Relaxed structures: Cu2Zn

One point defect at a time was put into Cu2Zn: O interstitial; N interstitial. The perfect cell has 27 atoms. Its lattice was held, and the atoms relaxed.

Cu2Zn (I4/mmm), relaxed in PBEsol (Quantum ESPRESSO):
{"group": "I4/mmm", "cell": {"a": 2.623, "c": 10.405}, "sites": [["Cu", "4e", 0, 0, 0.1686], ["Zn", "2b", 0, 0, 0.5]]}

A neutral O interstitial in Cu2Zn (I4/mmm), 27-atom cell, relaxed in PBEsol (Quantum ESPRESSO):
{"group": "I4/mmm", "cell": {"a": 7.869, "c": 10.405}, "sites": [["Cu", "4e", 0, 0, 0.1901], ["Cu", "16m", 0.1689, 0.1689, 0.3332], ["Cu", "16n", 0, 0.3328, 0.1706], ["O", "2a", 0, 0, 0], ["Zn", "2b", 0, 0, 0.5], ["Zn", "8h", 0.1803, 0.1803, 0], ["Zn", "8j", 0, 0.3371, 0.5]]}

A neutral N interstitial in Cu2Zn (I4/mmm), 27-atom cell, relaxed in PBEsol (Quantum ESPRESSO):
{"group": "I4mm", "cell": {"a": 7.869, "c": 10.405}, "sites": [["Cu", "2a", 0, 0, 0.146], ["Cu", "2a", 0, 0, 0.8237], ["Cu", "8c", 0.1693, 0.1693, 0.6646], ["Cu", "8c", 0.1738, 0.1738, 0.3251], ["Cu", "8d", 0, 0.3332, 0.1605], ["Cu", "8d", 0, 0.3364, 0.8251], ["N", "2a", 0, 0, 0.3297], ["Zn", "2a", 0, 0, 0.5182], ["Zn", "8c", 0.1679, 0.1679, 0.9907], ["Zn", "8d", 0, 0.3344, 0.4967]]}
